Relaxed structures: Sn5SeTe4

Films of Sn5SeTe4 with (11-20) faces were cut to different thicknesses. Each has the bulk's composition, and bare surfaces. Indices refer to the conventional cell of the ordered crystal (R-3m). On the cubic axes of the simpler crystal in which Se and Te aren't told apart, (11-20) is of the type {110}. The in-plane lattice was held at the bulk's, and all atoms relaxed.

The (11-20) surface of Sn5SeTe4 (R-3m), 4.4 Å film, relaxed in PBEsol (VASP):
20
Lattice="18.1042 0.0008 0 -1.0703 7.5475 0 0 0 15.2008" pbc="T T F"
Te 6.893 2.292 6.465
Te 10.141 5.257 6.465
Te 14.477 0.686 6.589
Sn 1.5 1.633 6.577
Sn 15.534 5.916 6.577
Te 2.557 6.862 6.589
Sn 12.27 2.952 6.743
Sn 4.764 4.597 6.743
Sn 9.052 0 6.789
Se -0.535 3.774 7.008
Se 0 0 8.193
Sn 8.517 3.774 8.412
Sn 5.299 0.823 8.458
Sn 11.735 6.725 8.458
Sn 16.069 2.142 8.624
Te 3.093 3.089 8.612
Te 13.941 4.46 8.612
Sn 0.965 5.406 8.624
Te 10.676 1.483 8.736
Te 6.358 6.065 8.736

The (11-20) surface of Sn5SeTe4 (R-3m), 6.6 Å film, relaxed in PBEsol (VASP):
30
Lattice="18.1042 0.0008 0 -1.0703 7.5475 0 0 0 17.4017" pbc="T T F"
Te 14.72 0.869 6.542
Sn 1.354 1.248 6.514
Sn 15.679 6.3 6.514
Te 2.314 6.679 6.542
Te 6.822 2.104 6.632
Te 10.212 5.444 6.632
Sn 12.319 3.477 6.655
Se -0.535 3.774 6.745
Sn 4.715 4.071 6.655
Sn 9.052 0 7.11
Se 0 0 8.701
Sn 5.002 0.501 8.701
Te 10.971 1.806 8.701
Sn 16.169 2.451 8.701
Te 2.88 2.763 8.701
Sn 8.517 3.774 8.701
Te 14.154 4.785 8.701
Sn 0.865 5.098 8.701
Te 6.063 5.742 8.701
Sn 12.032 7.047 8.701
Sn 9.052 0 10.291
Sn 12.319 3.477 10.746
Se -0.535 3.774 10.656
Sn 4.715 4.071 10.746
Te 6.822 2.104 10.77
Te 10.212 5.444 10.77
Te 14.72 0.869 10.859
Sn 1.354 1.248 10.888
Sn 15.679 6.3 10.888
Te 2.314 6.679 10.859

The (11-20) surface of Sn5SeTe4 (R-3m), 8.8 Å film, relaxed in PBEsol (VASP):
40
Lattice="18.1042 0.0008 0 -1.0703 7.5475 0 0 0 19.6025" pbc="T T F"
Te 14.527 0.775 6.434
Te 6.887 2.263 6.373
Te 10.147 5.286 6.373
Te 2.507 6.773 6.434
Sn 12.285 2.999 6.712
Se -0.535 3.774 6.673
Sn 4.748 4.55 6.712
Sn 9.052 0 6.753
Sn 1.418 1.502 6.753
Sn 15.616 6.046 6.753
Sn 8.517 3.774 8.345
Sn 5.255 0.743 8.352
Sn 11.779 6.806 8.352
Sn 16.107 2.266 8.468
Sn 0.927 5.283 8.468
Se 0 0 8.614
Te 10.679 1.509 8.732
Te 3.125 3.045 8.677
Te 13.909 4.503 8.677
Te 6.355 6.039 8.732
Te 14.444 0.73 10.925
Te 6.89 2.266 10.871
Te 10.143 5.283 10.871
Te 2.59 6.819 10.925
Se -0.535 3.774 10.988
Sn 1.462 1.509 11.134
Sn 15.572 6.039 11.134
Sn 9.052 0 11.258
Sn 12.314 3.032 11.251
Sn 4.72 4.516 11.251
Sn 16.151 2.272 12.85
Sn 8.517 3.774 12.85
Sn 0.882 5.276 12.85
Se 0 0 12.93
Sn 5.284 0.776 12.89
Sn 11.75 6.772 12.89
Te 10.682 1.512 13.23
Te 3.042 2.999 13.168
Te 13.992 4.549 13.168
Te 6.352 6.036 13.23
